Relaxed structures: Ti4Co5Ag

Films of Ti4Co5Ag with (110) faces were cut to different thicknesses. Each has the bulk's composition, and bare surfaces. The in-plane lattice was held at the bulk's, and all atoms relaxed.

The (110) surface of Ti4Co5Ag (P4/mmm), 4.2 Å film, relaxed in r2SCAN:
20
Lattice="14.5003 0 0 0 4.2326 0 0 0 15.1053" pbc="T T F"
Ag 0 0 6.277
Ti 2.941 0 6.407
Ti 11.56 0 6.407
Ti 5.803 0 6.477
Ti 8.697 0 6.477
Co 4.395 2.116 6.75
Co 10.105 2.116 6.75
Co 7.25 2.116 6.759
Co 1.704 2.116 6.882
Co 12.797 2.116 6.882
Co 1.704 0 8.224
Co 12.797 0 8.224
Co 7.25 0 8.346
Co 4.395 0 8.355
Co 10.105 0 8.355
Ti 5.803 2.116 8.628
Ti 8.697 2.116 8.628
Ti 2.941 2.116 8.698
Ti 11.56 2.116 8.698
Ag 0 2.116 8.829

The (110) surface of Ti4Co5Ag (P4/mmm), 4.2 Å film, relaxed in PBEsol:
20
Lattice="14.3826 0 0 0 4.2103 0 0 0 15.1053" pbc="T T F"
Ag 0 0 6.251
Ti 2.877 0 6.414
Ti 11.506 0 6.414
Ti 5.742 0 6.493
Ti 8.641 0 6.493
Co 4.334 2.105 6.756
Co 7.191 2.105 6.766
Co 10.049 2.105 6.756
Co 1.645 2.105 6.864
Co 12.737 2.105 6.864
Co 1.645 0 8.241
Co 12.737 0 8.241
Co 4.334 0 8.349
Co 7.191 0 8.339
Co 10.049 0 8.349
Ti 5.742 2.105 8.612
Ti 8.641 2.105 8.612
Ti 2.877 2.105 8.691
Ti 11.506 2.105 8.691
Ag 0 2.105 8.855

The (110) surface of Ti4Co5Ag (P4/mmm), 6.3 Å film, relaxed in r2SCAN:
30
Lattice="14.5003 0 0 0 4.2326 0 0 0 17.2106" pbc="T T F"
Ag 0 0 6.543
Ti 2.91 0 6.464
Ti 5.797 0 6.452
Ti 8.703 0 6.452
Ti 11.59 0 6.464
Co 1.751 2.116 6.684
Co 4.427 2.116 6.676
Co 7.25 2.116 6.711
Co 10.073 2.116 6.676
Co 12.75 2.116 6.684
Co 1.818 0 8.605
Co 4.481 0 8.605
Co 7.25 0 8.605
Co 10.02 0 8.605
Co 12.682 0 8.605
Ag 0 2.116 8.605
Ti 2.947 2.116 8.605
Ti 5.816 2.116 8.605
Ti 8.684 2.116 8.605
Ti 11.553 2.116 8.605
Co 1.751 2.116 10.526
Co 4.427 2.116 10.534
Co 7.25 2.116 10.499
Co 10.073 2.116 10.534
Co 12.75 2.116 10.526
Ag 0 0 10.667
Ti 2.91 0 10.746
Ti 11.59 0 10.746
Ti 5.797 0 10.759
Ti 8.703 0 10.759

The (110) surface of Ti4Co5Ag (P4/mmm), 6.3 Å film, relaxed in PBEsol:
30
Lattice="14.3826 0 0 0 4.2103 0 0 0 17.2106" pbc="T T F"
Ti 2.865 0 6.472
Ti 5.742 0 6.478
Ti 8.64 0 6.478
Ti 11.518 0 6.472
Ag 0 0 6.556
Co 1.723 2.105 6.675
Co 4.378 2.105 6.679
Co 7.191 2.105 6.717
Co 10.005 2.105 6.679
Co 12.66 2.105 6.675
Co 1.79 0 8.605
Co 4.438 0 8.605
Co 7.191 0 8.605
Co 9.945 0 8.605
Co 12.592 0 8.605
Ag 0 2.105 8.605
Ti 2.912 2.105 8.605
Ti 5.763 2.105 8.605
Ti 8.62 2.105 8.605
Ti 11.471 2.105 8.605
Co 1.723 2.105 10.535
Co 4.378 2.105 10.531
Co 7.191 2.105 10.494
Co 10.005 2.105 10.531
Co 12.66 2.105 10.535
Ag 0 0 10.655
Ti 2.865 0 10.739
Ti 5.742 0 10.732
Ti 8.64 0 10.732
Ti 11.518 0 10.739
